Relaxed structures: Ba2RuRhGe2

One point defect at a time was put into Ba2RuRhGe2: Rh-on-Ru antisite; Rh vacancy; Ge-on-Rh antisite. The perfect cell has 24 atoms. Its lattice was held, and the atoms relaxed.

A neutral Rh-on-Ru antisite in Ba2RuRhGe2 (P-4m2), 24-atom cell, relaxed in PBEsol:
{"group": "I-4m2", "cell": {"a": 8.582, "c": 16.599}, "sites": [["Ba", "8i", 0, 0.2483, 0.6547], ["Ba", "8i", 0, 0.2499, 0.1536], ["Ge", "8i", 0, 0.2508, 0.4266], ["Ge", "8i", 0, 0.2524, 0.9253], ["Rh", "2a", 0, 0, 0], ["Rh", "8g", 0.2489, 0.2489, 0], ["Ru", "2b", 0, 0, 0.5], ["Ru", "4f", 0, 0.5, 0.5008]]}

A neutral Rh vacancy in Ba2RuRhGe2 (P-4m2), 24-atom cell, relaxed in PBEsol:
{"group": "I-4m2", "cell": {"a": 8.582, "c": 16.599}, "sites": [["Ba", "8i", 0, 0.2452, 0.8473], ["Ba", "8i", 0, 0.2584, 0.3494], ["Ge", "8i", 0, 0.2366, 0.0593], ["Ge", "8i", 0, 0.2457, 0.5776], ["Rh", "2b", 0, 0, 0.5], ["Rh", "4f", 0, 0.5, 0.503], ["Ru", "8g", 0.2437, 0.2437, 0.5]]}

A neutral Ge-on-Rh antisite in Ba2RuRhGe2 (P-4m2), 24-atom cell, relaxed in PBEsol:
{"group": "I-4m2", "cell": {"a": 8.582, "c": 16.599}, "sites": [["Ba", "8i", 0, 0.2521, 0.5971], ["Ba", "8i", 0, 0.2536, 0.0938], ["Ge", "2d", 0, 0.5, 0.75], ["Ge", "8i", 0, 0.2411, 0.8277], ["Ge", "8i", 0, 0.2502, 0.3244], ["Rh", "2c", 0, 0.5, 0.25], ["Rh", "4e", 0, 0, 0.25], ["Ru", "8h", 0.2487, 0.2513, 0.25]]}
